Relaxed structures: CdZnS2

The outermost plane of S on both faces of a (11-20) film of CdZnS2 was replaced by O, Se or Te. The film has 16 atoms in its cell. They relaxed, at the in-plane lattice that an earlier step gave it.

A (11-20) film of CdZnS2, about 8 Å thick (on the ordered crystal's own axes), with O for the outermost S, relaxed in PBEsol (VASP):
16
Lattice="6.5185 0 0 0 6.8107 0 0 0 19.5345" pbc="T T F"
S 3.974 5.648 6.813
O 1.069 3.52 7.172
Cd 6.305 5.186 7.244
Zn 2.884 3.787 7.489
Cd 0.101 2.302 8.673
S 1.015 6.804 8.719
Zn 3.36 6.803 8.722
S 4.054 2.275 8.806
S 4.054 5.68 10.728
S 1.015 3.398 10.816
Zn 3.36 3.398 10.812
Cd 0.101 5.707 10.862
Zn 2.884 0.381 12.045
Cd 6.305 1.781 12.29
O 1.069 0.115 12.362
S 3.974 2.242 12.722
